Relaxed structures: Lu2Si2O7

Biaxial strain was applied to Lu2Si2O7 in the (100) plane. Positive strain is tensile. The atoms and the rest of the lattice relaxed, so that the only stress is the imposed one.

Lu2Si2O7 (C2/m), relaxed in PBEsol+D3(BJ) (SIESTA):
{"group": "C2/m", "cell": {"a": 6.734, "b": 8.75, "c": 4.699, "beta": 101.81}, "sites": [["Lu", "4g", 0, 0.3047, 0], ["O", "2c", 0, 0, 0.5], ["O", "4i", 0.1096, 0.5, 0.2803], ["O", "8j", 0.2398, 0.155, 0.2216], ["Si", "4i", 0.2243, 0, 0.4131]]}

Lu2Si2O7 (C2/m), -3% biaxial strain in the (100) plane, relaxed in r2SCAN (our DFT code):
{"group": "C2/m", "cell": {"a": 6.887, "b": 8.566, "c": 4.586, "beta": 100.54}, "sites": [["Lu", "4g", 0, 0.3015, 0], ["O", "2c", 0, 0, 0.5], ["O", "4i", 0.1181, 0.5, 0.2768], ["O", "8j", 0.241, 0.1552, 0.226], ["Si", "4i", 0.2216, 0, 0.4201]]}

Lu2Si2O7 (C2/m), -3% biaxial strain in the (100) plane, relaxed in PBEsol (our DFT code):
{"group": "C2/m", "cell": {"a": 6.871, "b": 8.556, "c": 4.592, "beta": 100.5}, "sites": [["Lu", "4g", 0, 0.3012, 0], ["O", "2c", 0, 0, 0.5], ["O", "4i", 0.1157, 0.5, 0.2756], ["O", "8j", 0.2417, 0.1563, 0.2252], ["Si", "4i", 0.223, 0, 0.4199]]}

Lu2Si2O7 (C2/m), -3% biaxial strain in the (100) plane, relaxed in PBEsol+D3(BJ) (SIESTA):
{"group": "C2/m", "cell": {"a": 6.869, "b": 8.488, "c": 4.558, "beta": 100.12}, "sites": [["Lu", "4g", 0, 0.2975, 0], ["O", "2c", 0, 0, 0.5], ["O", "4i", 0.1127, 0.5, 0.2709], ["O", "8j", 0.2449, 0.1588, 0.2295], ["Si", "4i", 0.2261, 0, 0.4235]]}

Lu2Si2O7 (C2/m), -1.5% biaxial strain in the (100) plane, relaxed in r2SCAN (our DFT code):
{"group": "C2/m", "cell": {"a": 6.823, "b": 8.698, "c": 4.656, "beta": 101.33}, "sites": [["Lu", "4g", 0, 0.3046, 0], ["O", "2c", 0, 0, 0.5], ["O", "4i", 0.1169, 0.5, 0.2809], ["O", "8j", 0.2386, 0.1533, 0.2227], ["Si", "4i", 0.2207, 0, 0.4155]]}

Lu2Si2O7 (C2/m), -1.5% biaxial strain in the (100) plane, relaxed in PBEsol (our DFT code):
{"group": "C2/m", "cell": {"a": 6.804, "b": 8.688, "c": 4.663, "beta": 101.3}, "sites": [["Lu", "4g", 0, 0.3045, 0], ["O", "2c", 0, 0, 0.5], ["O", "4i", 0.1144, 0.5, 0.2799], ["O", "8j", 0.2393, 0.1544, 0.2218], ["Si", "4i", 0.2221, 0, 0.4152]]}

Lu2Si2O7 (C2/m), -1.5% biaxial strain in the (100) plane, relaxed in PBEsol+D3(BJ) (SIESTA):
{"group": "C2/m", "cell": {"a": 6.803, "b": 8.619, "c": 4.628, "beta": 100.98}, "sites": [["Lu", "4g", 0, 0.3013, 0], ["O", "2c", 0, 0, 0.5], ["O", "4i", 0.1113, 0.5, 0.2758], ["O", "8j", 0.2424, 0.1568, 0.2254], ["Si", "4i", 0.2251, 0, 0.4182]]}

Lu2Si2O7 (C2/m), +1.5% biaxial strain in the (100) plane, relaxed in r2SCAN (our DFT code):
{"group": "C2/m", "cell": {"a": 6.693, "b": 8.963, "c": 4.798, "beta": 102.82}, "sites": [["Lu", "4g", 0, 0.3102, 0], ["O", "2c", 0, 0, 0.5], ["O", "4i", 0.1139, 0.5, 0.288], ["O", "8j", 0.2339, 0.1499, 0.2171], ["Si", "4i", 0.2195, 0, 0.4075]]}

Lu2Si2O7 (C2/m), +1.5% biaxial strain in the (100) plane, relaxed in PBEsol (our DFT code):
{"group": "C2/m", "cell": {"a": 6.668, "b": 8.953, "c": 4.805, "beta": 102.79}, "sites": [["Lu", "4g", 0, 0.3102, 0], ["O", "2c", 0, 0, 0.5], ["O", "4i", 0.1112, 0.5, 0.2871], ["O", "8j", 0.2343, 0.151, 0.2157], ["Si", "4i", 0.221, 0, 0.4068]]}

Lu2Si2O7 (C2/m), +1.5% biaxial strain in the (100) plane, relaxed in PBEsol+D3(BJ) (SIESTA):
{"group": "C2/m", "cell": {"a": 6.664, "b": 8.881, "c": 4.769, "beta": 102.6}, "sites": [["Lu", "4g", 0, 0.3079, 0], ["O", "2c", 0, 0, 0.5], ["O", "4i", 0.1076, 0.5, 0.2843], ["O", "8j", 0.237, 0.1532, 0.2179], ["Si", "4i", 0.2238, 0, 0.4085]]}

Lu2Si2O7 (C2/m), +3% biaxial strain in the (100) plane, relaxed in r2SCAN (our DFT code):
{"group": "C2/m", "cell": {"a": 6.627, "b": 9.096, "c": 4.869, "beta": 103.49}, "sites": [["Lu", "4g", 0, 0.3125, 0], ["O", "2c", 0, 0, 0.5], ["O", "4i", 0.1121, 0.5, 0.2908], ["O", "8j", 0.2317, 0.1485, 0.215], ["Si", "4i", 0.2192, 0, 0.4042]]}

Lu2Si2O7 (C2/m), +3% biaxial strain in the (100) plane, relaxed in PBEsol (our DFT code):
{"group": "C2/m", "cell": {"a": 6.598, "b": 9.085, "c": 4.876, "beta": 103.45}, "sites": [["Lu", "4g", 0, 0.3125, 0], ["O", "2c", 0, 0, 0.5], ["O", "4i", 0.1093, 0.5, 0.29], ["O", "8j", 0.2319, 0.1495, 0.2134], ["Si", "4i", 0.2209, 0, 0.4033]]}

Lu2Si2O7 (C2/m), +3% biaxial strain in the (100) plane, relaxed in PBEsol+D3(BJ) (SIESTA):
{"group": "C2/m", "cell": {"a": 6.591, "b": 9.013, "c": 4.84, "beta": 103.3}, "sites": [["Lu", "4g", 0, 0.3106, 0], ["O", "2c", 0, 0, 0.5], ["O", "4i", 0.1054, 0.5, 0.2877], ["O", "8j", 0.2343, 0.1517, 0.2149], ["Si", "4i", 0.2235, 0, 0.4044]]}

Lu2Si2O7 (C2/m), +3% biaxial strain in the (100) plane, other dimensions held, relaxed in r2SCAN (our DFT code):
{"group": "C2/m", "cell": {"a": 6.767, "b": 9.096, "c": 4.869, "beta": 102.44}, "sites": [["Lu", "4g", 0, 0.3117, 0], ["O", "2c", 0, 0, 0.5], ["O", "4i", 0.1165, 0.5, 0.2908], ["O", "8j", 0.2322, 0.1483, 0.2158], ["Si", "4i", 0.2181, 0, 0.4069]]}

Lu2Si2O7 (C2/m), +3% biaxial strain in the (100) plane, other dimensions held, relaxed in PBEsol (our DFT code):
{"group": "C2/m", "cell": {"a": 6.745, "b": 9.085, "c": 4.876, "beta": 102.42}, "sites": [["Lu", "4g", 0, 0.3117, 0], ["O", "2c", 0, 0, 0.5], ["O", "4i", 0.1141, 0.5, 0.2899], ["O", "8j", 0.2325, 0.1493, 0.2142], ["Si", "4i", 0.2195, 0, 0.4061]]}

Lu2Si2O7 (C2/m), +3% biaxial strain in the (100) plane, other dimensions held, relaxed in PBEsol+D3(BJ) (SIESTA):
{"group": "C2/m", "cell": {"a": 6.743, "b": 9.013, "c": 4.84, "beta": 102.16}, "sites": [["Lu", "4g", 0, 0.3095, 0], ["O", "2c", 0, 0, 0.5], ["O", "4i", 0.1104, 0.5, 0.2874], ["O", "8j", 0.2348, 0.1515, 0.2153], ["Si", "4i", 0.2222, 0, 0.4075]]}
